Crystal record: Hf2AlAsTe2 (P-4m2)

Hf2AlAsTe2 was built from Zr2AlAsTe2 (P-4m2; itself made from ZrSiTe by substitution) by replacing Zr by Hf.

We optimised the atoms and lattice with plane-wave PBE in VASP, keeping the symmetry. For comparison we relaxed it with the machine-learned potential PET-OMat-S.

Computing times, on virtual CPUs of a shared server
Method | k-points | One run
PBE (VASP) | 11×11×4 | 97 s on 1 CPU
PET-OMat-S | n/a | under 1 s on 1 CPU
One run is the wall time to compute the 6-atom cell from scratch, at fixed geometry with those k-points, plus any analysis of its bands, orbitals and charges, which differs between methods.

The crystal is tetragonal, P-4m2 (No. 115), with a = 3.740 Å, c = 10.023 Å. Its sites are Al 1c (1/2, 1/2, 1/2); As 1d (0, 0, 1/2); Hf 2g (0, 1/2, 0.2831); Te 2g (1/2, 0, 0.1527).

Property | Method and value
Formation energy (eV/atom) | PBE gives −0.709, PET-OMat-S gives −0.692
Volume per atom (Å³) | PBE gives 23.36, PET-OMat-S gives 22.67
Bulk modulus (GPa) | PET-OMat-S gives 48

It has no band gap in PBE.

At 0 K, PET-OMat-S finds no imaginary vibration in a supercell of 24 atoms.